Relaxed structures: Ta2S5

In Ta2S5, a fraction x of the Ta atoms was replaced by Nb. Every composition used one cell of 14 atoms with 4 of these sites, and the atoms and the lattice relaxed.

Ta3NbS10 (P1), relaxed in PBEsol (GPAW):
14
Lattice="7.4399 -3.0423 0.019 7.4543 3.0733 0.0308 -1.567 0.0084 6.2666" pbc="T T T"
S 5.829 -0.549 0.286
S 2.697 0.593 1.011
Ta 4.991 1.415 1.13
S 7.048 2.547 1.597
Ta 9.105 1.477 2.047
S 11.397 0.585 2.191
S 8.269 -0.488 2.905
S 5.078 0.536 3.398
S 1.946 -0.559 4.14
Ta 4.254 -1.402 4.291
S 6.273 -2.577 4.725
Nb 8.269 -1.349 5.15
S 10.614 -0.547 5.305
S 7.52 0.594 6.039

TaNbS5 (C2), relaxed in PBEsol (GPAW):
{"group": "C2", "cell": {"a": 14.865, "b": 6.127, "c": 6.42, "beta": 103.88}, "sites": [["Nb", "4c", 0.1379, 0.7242, 0.558], ["S", "2a", 0, 0.1008, 0], ["S", "2b", 0, 0.9383, 0.5], ["S", "4c", 0.1057, 0.5883, 0.2006], ["S", "4c", 0.1069, 0.4073, 0.7055], ["S", "4c", 0.1958, 0.9027, 0.9095], ["S", "4c", 0.1997, 0.0984, 0.414], ["Ta", "4c", 0.1496, 0.2595, 0.0731]]}

TaNb3S10 (P1), relaxed in PBEsol (GPAW):
14
Lattice="7.4174 -3.0719 0.0401 7.4178 3.0705 0.0435 -1.547 0.0049 6.2151" pbc="T T T"
S 5.75 -0.569 0.306
S 2.695 0.622 1.057
Nb 5.059 1.389 1.196
S 7.028 2.684 1.606
Nb 8.993 1.393 1.984
S 11.368 0.616 2.14
S 8.312 -0.557 2.88
S 5 0.537 3.439
S 1.879 -0.62 4.131
Ta 4.156 -1.473 4.227
S 6.256 -2.469 4.707
Nb 8.344 -1.47 5.181
S 10.64 -0.605 5.274
S 7.538 0.545 5.963

Nb2S5 (C2/c), relaxed in r2SCAN (VASP):
{"group": "C2/c", "cell": {"a": 15.218, "b": 6.348, "c": 6.908, "beta": 107.11}, "sites": [["Nb", "8f", 0.1399, 0.2975, 0.3532], ["S", "4e", 0, 0.0974, 0.25], ["S", "8f", 0.1016, 0.4054, 0.9786], ["S", "8f", 0.2038, 0.0984, 0.6431]]}

Nb2S5 (C2/c), relaxed in PBEsol (GPAW):
{"group": "C2/c", "cell": {"a": 14.766, "b": 6.165, "c": 6.401, "beta": 103.32}, "sites": [["Nb", "8f", 0.1438, 0.2669, 0.3238], ["S", "4e", 0, 0.0755, 0.25], ["S", "8f", 0.1076, 0.4115, 0.9563], ["S", "8f", 0.197, 0.104, 0.6681]]}
